Relaxed structures: ZnSiP2

In ZnSiP2, one P atom in 16 was replaced by Cl or Br. All runs used one cell of 32 atoms, in which the atoms and the lattice relaxed.

ZnSiP2 (I-42d), relaxed in SG4 (VASP):
{"group": "I-42d", "cell": {"a": 5.349, "c": 10.393}, "sites": [["P", "8d", 0.2342, 0.75, 0.625], ["Si", "4b", 0, 0, 0.5], ["Zn", "4a", 0, 0, 0]]}

Cl substituting for P in ZnSiP2 (I-42d), 1 in 16, relaxed in r2SCAN (VASP):
32
Lattice="5.4121 5.3432 -0.0707 -5.4127 5.3443 0.1045 -0.1698 -5.31 10.6194" pbc="T T T"
Zn 0.041 10.613 0.072
P -1.237 6.634 1.194
P 1.521 3.958 1.285
P -1.424 1.272 1.351
P -3.828 3.994 1.351
Zn -0.198 2.921 2.459
Si -2.681 5.544 2.541
Si 2.666 5.359 2.629
Zn 0.059 8.056 2.572
P 4.015 4.071 3.9
P -1.448 4.17 3.948
P 1.309 6.589 3.954
Cl 0.864 1.31 4.502
Zn -2.811 2.759 5.297
Si -0.078 5.356 5.259
Zn 2.744 2.902 5.489
Si -0.365 -0.044 5.558
P 4.071 1.305 6.535
P 1.094 -1.356 6.625
P 1.098 4.043 6.67
P -1.564 1.365 6.79
Zn 2.613 -0.018 7.845
Si -0.137 -2.691 7.979
Si -0.145 2.663 7.985
Zn -2.929 0.012 8.142
P 1.293 1.402 9.162
P -1.484 -1.452 9.305
P -1.477 3.934 9.306
P -4.238 1.441 9.449
Zn -0.03 -0.014 10.495
Si 2.564 2.646 10.556
Si -2.772 2.665 10.662

Cl substituting for P in ZnSiP2 (I-42d), 1 in 16, relaxed in PBEsol (GPAW):
32
Lattice="5.4066 5.3119 -0.0873 -5.4031 5.3084 0.0995 -0.1833 -5.2982 10.6136" pbc="T T T"
Zn 0.041 10.554 0.055
P -1.183 6.6 1.169
P 1.505 3.92 1.274
P -1.415 1.262 1.353
P -3.823 4.01 1.378
Zn -0.186 2.882 2.474
Si -2.64 5.568 2.548
Si 2.655 5.324 2.612
Zn 0.066 8.032 2.558
P 3.983 4.001 3.875
P -1.454 4.133 3.934
P 1.3 6.563 3.935
Cl 0.88 1.211 4.422
Si -0.075 5.312 5.244
Zn -2.817 2.75 5.287
Zn 2.701 2.823 5.426
Si -0.408 -0.077 5.561
P 4.041 1.277 6.515
P 1.087 -1.36 6.624
P 1.105 3.983 6.639
P -1.6 1.355 6.778
Zn 2.602 -0.031 7.83
Si -0.156 -2.69 7.974
Si -0.154 2.63 7.968
Zn -2.94 -0.016 8.124
P 1.293 1.376 9.15
P -1.494 -1.437 9.302
P -1.485 3.908 9.288
P -4.248 1.392 9.437
Zn -0.013 -0.043 10.468
Si -2.771 2.621 10.642
Si 2.552 2.636 10.554

Cl substituting for P in ZnSiP2 (I-42d), 1 in 16, relaxed in SG4 (VASP):
32
Lattice="5.4022 5.2927 -0.1001 -5.3923 5.2824 0.0967 -0.1969 -5.2912 10.5712" pbc="T T T"
Zn 0.046 10.506 0.048
P -1.158 6.572 1.141
P 1.519 3.898 1.259
P -1.426 1.253 1.35
P -3.799 4.01 1.386
Zn -0.192 2.884 2.442
Si -2.609 5.575 2.531
Zn 0.074 8.012 2.533
Si 2.649 5.303 2.594
P 3.962 3.976 3.847
P -1.456 4.124 3.91
P 1.295 6.528 3.909
Cl 0.873 1.135 4.382
Si -0.071 5.283 5.212
Zn -2.818 2.744 5.262
Zn 2.685 2.79 5.384
Si -0.431 -0.093 5.541
P 4.034 1.259 6.477
P 1.056 -1.369 6.603
P 1.089 3.944 6.595
P -1.612 1.34 6.75
Zn 2.588 -0.042 7.786
Si -0.171 -2.696 7.946
Si -0.166 2.606 7.926
Zn -2.953 -0.036 8.091
P 1.291 1.377 9.101
P -1.492 3.872 9.24
P -1.503 -1.451 9.265
P -4.256 1.372 9.403
Zn 0 -0.064 10.401
Si -2.86 -2.67 10.608
Si -2.767 2.588 10.588

Br substituting for P in ZnSiP2 (I-42d), 1 in 16, relaxed in r2SCAN (VASP):
32
Lattice="5.4513 5.3033 -0.1064 -5.4513 5.3033 0.1064 -0.208 -5.3033 10.6467" pbc="T T T"
Zn 0.005 -0.027 0.067
P -1.21 6.668 1.179
P 1.499 3.933 1.284
P -1.488 1.271 1.382
P -3.878 3.99 1.378
Si -2.447 5.343 2.45
Zn -0.136 2.803 2.504
Si 2.652 5.316 2.639
Zn 0.023 8.072 2.658
P 3.972 4.051 3.94
Br 1.285 0.949 3.966
P -1.402 4.051 3.992
P 1.285 6.552 3.966
Si -0.083 5.316 5.293
Zn -2.904 2.768 5.38
Zn 2.706 2.803 5.428
Si -0.434 0.04 5.588
P 4.058 1.271 6.549
P 1.071 3.933 6.648
P 0.997 -1.314 6.66
P -1.672 1.364 6.859
Zn 2.565 -0.027 7.865
Si -0.182 -2.674 8.006
Si -0.223 2.637 8.008
Zn -3.022 -0.03 8.172
P 1.245 1.4 9.195
P -1.545 -1.449 9.342
P -1.545 3.904 9.342
P -4.335 1.4 9.49
Zn -0.067 -0.03 10.513
Si 2.543 2.63 10.573
Si -2.867 2.637 10.677

Br substituting for P in ZnSiP2 (I-42d), 1 in 16, relaxed in PBEsol (GPAW):
32
Lattice="5.4362 5.2816 -0.1087 -5.4362 5.2816 0.1087 -0.212 -5.2816 10.637" pbc="T T T"
Zn 0 -0.029 0.074
P -1.174 6.644 1.175
P 1.481 3.912 1.282
P -1.47 1.264 1.384
P -3.878 3.978 1.386
Zn -0.131 2.785 2.516
Si -2.435 5.333 2.454
Si 2.643 5.294 2.634
Zn 0.03 8.046 2.656
P 3.965 4.017 3.928
Br 1.28 0.953 3.962
P -1.406 4.017 3.996
P 1.28 6.538 3.962
Si -0.084 5.294 5.289
Zn -2.908 2.765 5.376
Zn 2.69 2.785 5.408
Si -0.442 0.051 5.578
P 4.029 1.264 6.539
P 1.001 -1.304 6.647
P 1.078 3.912 6.641
P -1.703 1.363 6.857
Zn 2.56 -0.029 7.85
Si -0.188 -2.659 7.995
Si -0.228 2.622 7.999
Zn -3.03 -0.036 8.172
P 1.247 1.381 9.181
P -1.545 -1.424 9.335
P -1.545 3.9 9.335
P -4.336 1.381 9.488
Zn -0.06 -0.036 10.497
Si -2.901 -2.659 10.674
Si -2.861 2.622 10.67

Br substituting for P in ZnSiP2 (I-42d), 1 in 16, relaxed in SG4 (VASP):
32
Lattice="5.4241 5.2629 -0.1107 -5.4241 5.2629 0.1107 -0.2165 -5.2629 10.5884" pbc="T T T"
Zn -0.002 -0.031 0.079
P -1.168 6.62 1.166
P 1.488 3.892 1.275
P -1.477 1.257 1.38
P -3.858 3.966 1.382
Si -2.423 5.317 2.444
Zn -0.135 2.78 2.498
Si 2.633 5.276 2.621
Zn 0.031 8.026 2.644
Br 1.275 0.938 3.943
P 3.954 4.009 3.906
P 1.275 6.508 3.943
P -1.405 4.009 3.98
Si -0.084 5.276 5.265
Zn -2.906 2.763 5.353
Zn 2.685 2.78 5.388
Si -0.452 0.055 5.553
P 4.027 1.257 6.506
P 0.983 -1.297 6.615
P 1.062 3.892 6.611
P -1.706 1.357 6.831
Zn 2.551 -0.031 7.807
Si -0.193 -2.649 7.958
Si -0.235 2.61 7.963
Zn -3.035 -0.041 8.142
P 1.243 1.383 9.134
P -1.545 -1.427 9.293
P -1.545 3.88 9.293
P -4.334 1.383 9.452
Zn -0.056 -0.041 10.443
Si -2.898 -2.649 10.627
Si -2.856 2.61 10.622
